Relaxed structures: GeSi5N8

In GeSi5N8, every Si atom was replaced by Sn or Hf. Each began in the structure of GeSi5N8, and the atoms and the lattice relaxed within its symmetry.

GeSn5N8 (I-4), relaxed in LDA:
{"group": "I-4", "cell": {"a": 7.327, "c": 7.167}, "sites": [["Ge", "2a", 0, 0, 0], ["N", "8g", 0.0009, 0.2613, 0.3884], ["N", "8g", 0.0058, 0.7775, 0.8734], ["Sn", "2c", 0, 0.5, 0.25], ["Sn", "8g", 0.1426, 0.2475, 0.6307]]}

GeHf5N8 (I-4), unstable to distortion according to a learned potential, relaxed in LDA (doubtful):
{"group": "I-4", "cell": {"a": 7.309, "c": 6.498}, "sites": [["Ge", "2a", 0, 0, 0], ["Hf", "2c", 0, 0.5, 0.25], ["Hf", "8g", 0.1946, 0.2511, 0.621], ["N", "8g", 0.0354, 0.2483, 0.3702], ["N", "8g", 0.044, 0.238, 0.898]]}
